Relaxed structures: Hf6FeSe2

Superlattices of Hf6FeSe2 and Zr6FeSe2 were built with (0001) interfaces. Each has n planes of Hf and then n of Zr, and n was varied. Indices refer to the conventional cell of the ordered crystal (P-62m). Each stands free: its atoms and lattice relaxed, so the two kinds of layer share one in-plane lattice. The two pure crystals are given unstrained, in the same structure.

Hf6FeSe2 (P-62m), relaxed in r2SCAN (our DFT code):
{"group": "P-62m", "cell": {"a": 7.479, "c": 3.459}, "sites": [["Fe", "1a", 0, 0, 0], ["Hf", "3f", 0, 0.4095, 0], ["Hf", "3g", 0, 0.7547, 0.5], ["Se", "2d", "1/3", "2/3", 0.5]]}

Hf6FeSe2 (P-62m), relaxed in PBEsol (VASP):
{"group": "P-62m", "cell": {"a": 7.419, "c": 3.42}, "sites": [["Fe", "1a", 0, 0, 0], ["Hf", "3f", 0, 0.4091, 0], ["Hf", "3g", 0, 0.7539, 0.5], ["Se", "2d", "1/3", "2/3", 0.5]]}

Hf6FeSe2 (P-62m), relaxed in rVV10 (our DFT code):
{"group": "P-62m", "cell": {"a": 7.584, "c": 3.48}, "sites": [["Fe", "1a", 0, 0, 0], ["Hf", "3f", 0, 0.4069, 0], ["Hf", "3g", 0, 0.7539, 0.5], ["Se", "2d", "1/3", "2/3", 0.5]]}

Hf6FeSe2 (P-62m), relaxed in r2SCAN+rVV10 (our DFT code):
{"group": "P-62m", "cell": {"a": 7.45, "c": 3.447}, "sites": [["Fe", "1a", 0, 0, 0], ["Hf", "3f", 0, 0.4096, 0], ["Hf", "3g", 0, 0.7543, 0.5], ["Se", "2d", "1/3", "2/3", 0.5]]}

Hf6FeSe2 (P-62m), relaxed in SCAN+rVV10 (VASP):
{"group": "P-62m", "cell": {"a": 7.42, "c": 3.417}, "sites": [["Fe", "1a", 0, 0, 0], ["Hf", "3f", 0, 0.4106, 0], ["Hf", "3g", 0, 0.755, 0.5], ["Se", "2d", "1/3", "2/3", 0.5]]}

Hf6FeSe2 (P-62m), relaxed in HSE06 (our DFT code):
{"group": "P-62m", "cell": {"a": 7.522, "c": 3.425}, "sites": [["Fe", "1a", 0, 0, 0], ["Hf", "3f", 0, 0.4104, 0], ["Hf", "3g", 0, 0.7542, 0.5], ["Se", "2d", "1/3", "2/3", 0.5]]}

Hf6FeSe2 (P-62m), relaxed in HSE12 (our DFT code):
{"group": "P-62m", "cell": {"a": 7.527, "c": 3.418}, "sites": [["Fe", "1a", 0, 0, 0], ["Hf", "3f", 0, 0.4104, 0], ["Hf", "3g", 0, 0.7539, 0.5], ["Se", "2d", "1/3", "2/3", 0.5]]}

Hf3Zr3FeSe2 (P-62m), 1 + 1 superlattice, relaxed in PBEsol (VASP):
{"group": "P-62m", "cell": {"a": 7.443, "c": 3.459}, "sites": [["Fe", "1a", 0, 0, 0], ["Hf", "3g", 0, 0.2436, 0.5], ["Se", "2d", "1/3", "2/3", 0.5], ["Zr", "3f", 0, 0.5869, 0]]}

Hf3Zr3FeSe2 (P-62m), 1 + 1 superlattice, relaxed in rVV10 (our DFT code):
{"group": "P-62m", "cell": {"a": 7.605, "c": 3.52}, "sites": [["Fe", "1a", 0, 0, 0], ["Hf", "3g", 0, 0.7566, 0.5], ["Se", "2d", "1/3", "2/3", 0.5], ["Zr", "3f", 0, 0.411, 0]]}

Hf3Zr3FeSe2 (P-62m), 1 + 1 superlattice, relaxed in r2SCAN+rVV10 (our DFT code):
{"group": "P-62m", "cell": {"a": 7.484, "c": 3.49}, "sites": [["Fe", "1a", 0, 0, 0], ["Hf", "3g", 0, 0.7568, 0.5], ["Se", "2d", "1/3", "2/3", 0.5], ["Zr", "3f", 0, 0.413, 0]]}

Hf3Zr3FeSe2 (P-62m), 1 + 1 superlattice, relaxed in SCAN+rVV10 (VASP):
{"group": "P-62m", "cell": {"a": 7.468, "c": 3.47}, "sites": [["Fe", "1a", 0, 0, 0], ["Hf", "3g", 0, 0.2416, 0.5], ["Se", "2d", "1/3", "2/3", 0.5], ["Zr", "3f", 0, 0.5857, 0]]}

Hf3Zr3FeSe2 (P-62m), 1 + 1 superlattice, relaxed in HSE06 (our DFT code):
{"group": "P-62m", "cell": {"a": 7.532, "c": 3.459}, "sites": [["Fe", "1a", 0, 0, 0], ["Hf", "3g", 0, 0.2438, 0.5], ["Se", "2d", "1/3", "2/3", 0.5], ["Zr", "3f", 0, 0.5863, 0]]}

Hf3Zr3FeSe2 (P-62m), 1 + 1 superlattice, relaxed in HSE12 (our DFT code):
{"group": "P-62m", "cell": {"a": 7.537, "c": 3.451}, "sites": [["Fe", "1a", 0, 0, 0], ["Hf", "3g", 0, 0.2443, 0.5], ["Se", "2d", "1/3", "2/3", 0.5], ["Zr", "3f", 0, 0.5866, 0]]}

Hf3Zr3FeSe2 (P31m), 2 + 2 superlattice, relaxed in PBEsol (VASP):
{"group": "P31m", "cell": {"a": 7.45, "c": 6.899}, "sites": [["Fe", "1a", 0, 0, 0.0062], ["Fe", "1a", 0, 0, 0.4932], ["Hf", "3c", 0, 0.4098, 0.5011], ["Hf", "3c", 0, 0.7577, 0.749], ["Se", "2b", "1/3", "2/3", 0.2518], ["Se", "2b", "1/3", "2/3", 0.7483], ["Zr", "3c", 0, 0.4129, 0.9989], ["Zr", "3c", 0, 0.7498, 0.2511]]}

Hf3Zr3FeSe2 (P31m), 2 + 2 superlattice, relaxed in rVV10 (our DFT code):
{"group": "P31m", "cell": {"a": 7.614, "c": 7.02}, "sites": [["Fe", "1a", 0, 0, 0.5084], ["Fe", "1a", 0, 0, 0.9923], ["Hf", "3c", 0, 0.2417, 0.2511], ["Hf", "3c", 0, 0.5929, 0.4984], ["Se", "2b", "1/3", "2/3", 0.2512], ["Se", "2b", "1/3", "2/3", 0.7488], ["Zr", "3c", 0, 0.2503, 0.7488], ["Zr", "3c", 0, 0.5895, 0.0015]]}

Hf3Zr3FeSe2 (P31m), 2 + 2 superlattice, relaxed in r2SCAN+rVV10 (our DFT code):
{"group": "P31m", "cell": {"a": 7.491, "c": 6.961}, "sites": [["Fe", "1a", 0, 0, 0.0121], ["Fe", "1a", 0, 0, 0.4868], ["Hf", "3c", 0, 0.41, 0.5018], ["Hf", "3c", 0, 0.7602, 0.7489], ["Se", "2b", "1/3", "2/3", 0.252], ["Se", "2b", "1/3", "2/3", 0.7483], ["Zr", "3c", 0, 0.413, 0.9983], ["Zr", "3c", 0, 0.7488, 0.2512]]}

Hf3Zr3FeSe2 (P31m), 2 + 2 superlattice, relaxed in HSE06 (our DFT code):
{"group": "P31m", "cell": {"a": 7.515, "c": 6.951}, "sites": [["Fe", "1a", 0, 0, 0.0207], ["Fe", "1a", 0, 0, 0.478], ["Hf", "3c", 0, 0.4106, 0.5024], ["Hf", "3c", 0, 0.7642, 0.7496], ["Se", "2b", "1/3", "2/3", 0.2511], ["Se", "2b", "1/3", "2/3", 0.7492], ["Zr", "3c", 0, 0.4135, 0.9976], ["Zr", "3c", 0, 0.7479, 0.2508]]}

Hf3Zr3FeSe2 (P31m), 2 + 2 superlattice, relaxed in HSE12 (our DFT code):
{"group": "P31m", "cell": {"a": 7.509, "c": 6.955}, "sites": [["Fe", "1a", 0, 0, 0.0221], ["Fe", "1a", 0, 0, 0.4765], ["Hf", "3c", 0, 0.4109, 0.5027], ["Hf", "3c", 0, 0.765, 0.7496], ["Se", "2b", "1/3", "2/3", 0.2511], ["Se", "2b", "1/3", "2/3", 0.7492], ["Zr", "3c", 0, 0.4136, 0.9972], ["Zr", "3c", 0, 0.7475, 0.2508]]}

Zr6FeSe2 (P-62m), relaxed in PBEsol (VASP):
{"group": "P-62m", "cell": {"a": 7.474, "c": 3.485}, "sites": [["Fe", "1a", 0, 0, 0], ["Se", "2d", "1/3", "2/3", 0.5], ["Zr", "3f", 0, 0.414, 0], ["Zr", "3g", 0, 0.7536, 0.5]]}

Zr6FeSe2 (P-62m), relaxed in rVV10 (our DFT code):
{"group": "P-62m", "cell": {"a": 7.637, "c": 3.544}, "sites": [["Fe", "1a", 0, 0, 0], ["Se", "2d", "1/3", "2/3", 0.5], ["Zr", "3f", 0, 0.4113, 0], ["Zr", "3g", 0, 0.7541, 0.5]]}

Zr6FeSe2 (P-62m), relaxed in r2SCAN+rVV10 (our DFT code):
{"group": "P-62m", "cell": {"a": 7.521, "c": 3.52}, "sites": [["Fe", "1a", 0, 0, 0], ["Se", "2d", "1/3", "2/3", 0.5], ["Zr", "3f", 0, 0.414, 0], ["Zr", "3g", 0, 0.7545, 0.5]]}

Zr6FeSe2 (P-62m), relaxed in SCAN+rVV10 (VASP):
{"group": "P-62m", "cell": {"a": 7.523, "c": 3.512}, "sites": [["Fe", "1a", 0, 0, 0], ["Se", "2d", "1/3", "2/3", 0.5], ["Zr", "3f", 0, 0.4149, 0], ["Zr", "3g", 0, 0.7548, 0.5]]}

Zr6FeSe2 (P-62m), relaxed in HSE06 (our DFT code):
{"group": "P-62m", "cell": {"a": 7.551, "c": 3.484}, "sites": [["Fe", "1a", 0, 0, 0], ["Se", "2d", "1/3", "2/3", 0.5], ["Zr", "3f", 0, 0.4142, 0], ["Zr", "3g", 0, 0.7544, 0.5]]}

Zr6FeSe2 (P-62m), relaxed in HSE12 (our DFT code):
{"group": "P-62m", "cell": {"a": 7.556, "c": 3.478}, "sites": [["Fe", "1a", 0, 0, 0], ["Se", "2d", "1/3", "2/3", 0.5], ["Zr", "3f", 0, 0.4138, 0], ["Zr", "3g", 0, 0.754, 0.5]]}
